Crystal record: MnBiVO5 (P-1)

The starting structure is Materials Project mp-558892.

VASP relaxed the atoms and the lattice in PBE+U, with PBE PAW potentials (O, V_pv, Mn_pv, Bi), a 520 eV cutoff, Gaussian smearing of 0.05 eV, U = 3.25 eV on V d, U = 3.9 eV on Mn d and 5×4×4 k-points along the computed cell's own vectors. r2SCAN was run once at that geometry, with no U, from the same starting spins. The spins are collinear and spin–orbit coupling is left out, so no moment has an orbital part. An atom's moment is the part within a sphere round it, so the atoms' moments needn't add up to the cell's. In a test, such moments on V to Ni lay typically 0.2 to 0.4 μB from measured ordered moments. In a test, a search of spin orders like the one below ended with antiparallel spins for three in four known antiferromagnets, and with parallel ones for seven in eight ferromagnets.

Computing times, on virtual CPUs of a shared Intel Xeon server
Method | k-points | Work | Runs | Total CPU time
PBE+U (VASP) | 5×4×4 | 1 cell of 16 atoms, relaxed | 7 | 2 h
r2SCAN (VASP) | 5×4×4 | 1 cell of 16 atoms, fixed geometry | 1 | 49 min
A total includes any relaxation, mostly from another method's geometry, and further runs for band edges, spin states, other properties or references, whose cells and meshes can differ.

The PBE+U formation energy is against the pure elements, each relaxed by the same method but with no U on V or Mn. It includes the fitted corrections of Wang et al. (2021) that the Materials Project uses: −0.687 eV for each O, −1.700 eV for each V and −1.668 eV for each Mn. In a test on known compounds, such values lay typically 0.05 eV per atom from measured enthalpies, and over 0.18 in one case of ten. It doesn't show whether the crystal is stable against other compounds.

The crystal is triclinic, P-1 (No. 2), with a = 5.478 Å, b = 7.057 Å, c = 7.134 Å, α = 110.2°, β = 106.8°, γ = 97.2°. These and the sites are of the conventional cell, and the computed one has 16 atoms.

Element | Site | Position | Spin moment in PBE+U (μB) | Spin moment in r2SCAN (μB)
O | 2i | 0.2244, 0.6623, 0.2334 | 0.00 | 0.01
O | 2i | 0.4311, 0.0865, 0.2865 | 0.00 | 0.00
O | 2i | 0.6100, 0.7541, 0.0667 | −0.02 | −0.01
O | 2i | 0.2631, 0.4957, 0.5485 | 0.02 | 0.04
O | 2i | 0.9121, 0.2197, 0.1275 | 0.00 | 0.01
V | 2i | 0.3373, 0.8188, 0.1133 | 0.16 | 0.19
Mn | 2i | 0.3300, 0.3714, 0.2296 | 4.60 | 4.50
Bi | 2i | 0.1093, 0.7583, 0.5426 | 0.02 | 0.02

Property | Method and value
Net spin moment of the 16-atom cell | PBE+U gives 10.00 μB, r2SCAN gives 10.00 μB
Formation energy | PBE+U gives −2.149 eV/atom
Volume | PBE+U gives 14.99 Å³ per atom

In PBE+U the state given has parallel spins, and a gap at the computed k-points. Its spins started with sizes of 3 μB on V and 5 μB on Mn. The crystal was first relaxed from a start with parallel spins, and one other pattern of signs was then tried at that geometry. The first state is the one given. The other had antiparallel spins that cancel, and lay 1 meV per atom of Mn above it. So small a difference leaves the true order open. The relaxation kept the symmetry of the atoms and their starting spins. Any distortions of under 0.02 Å were then averaged out.